Orthorhombic As2CO5 from first principles

As2CO5 was derived from Sb2CO5 (Imm2; itself made from Bi2CO5 by substitution) by replacing Sb by As.

How was it computed?
The geometry is from PBE+D3(BJ) (VASP, 520 eV cutoff) under symmetry constraints. Values from the machine-learned potential SevenNet-0+D3(BJ) follow a separate relaxation.

Computing times, on virtual CPUs of a shared server
Method | k-points | One run
PBE+D3(BJ) (VASP) | 11×11×11 | 3.1 min on 2 CPUs
SevenNet-0+D3(BJ) | n/a | under 1 s on 1 CPU
One run is the wall time to compute the 8-atom cell from scratch, at fixed geometry with those k-points, plus any analysis of its bands, orbitals and charges, which differs between methods.

A machine-learned potential finds that this structure, once disturbed, distorts and gains at least 286 meV per atom. The formation energy's elemental references include diamond-cubic C.

What does the calculation predict?
Property | Method and value
Band gap (eV) | PBE+D3(BJ) gives 0.67
Formation energy (eV/atom) | PBE+D3(BJ) gives −0.903, SevenNet-0+D3(BJ) gives −0.911
Volume per atom (Å³) | PBE+D3(BJ) gives 11.63, SevenNet-0+D3(BJ) gives 11.79
Harmonic-mean electron mass (m_e) | PBE+D3(BJ) gives 0.491

In PBE+D3(BJ) the gap is indirect; the valence edge is mainly O p; the conduction edge is mainly As p.

What is known of its stability?
At 0 K, SevenNet-0+D3(BJ) finds it unstable, with imaginary vibration at the zone centre (down to 301i cm⁻¹).

Where are the atoms?
The crystal is orthorhombic (Imm2). Its primitive cell in POSCAR format:
As2CO5
1.0
-3.1131 0 0
0 4.5092 0
1.5566 -2.2546 -6.6262
C O As
1 5 2
Direct
0.6629 0.1629 0.3258
0.5675 0.0675 0.1349
0.7143 0.9692 0.4287
0.9039 0.9039 0.8078
0.3857 0.3857 0.7714
0.7143 0.4595 0.4287
0.3008 0.8008 0.6015
0.9684 0.4684 0.9369

C has 3 O at 1.26 to 1.30 Å.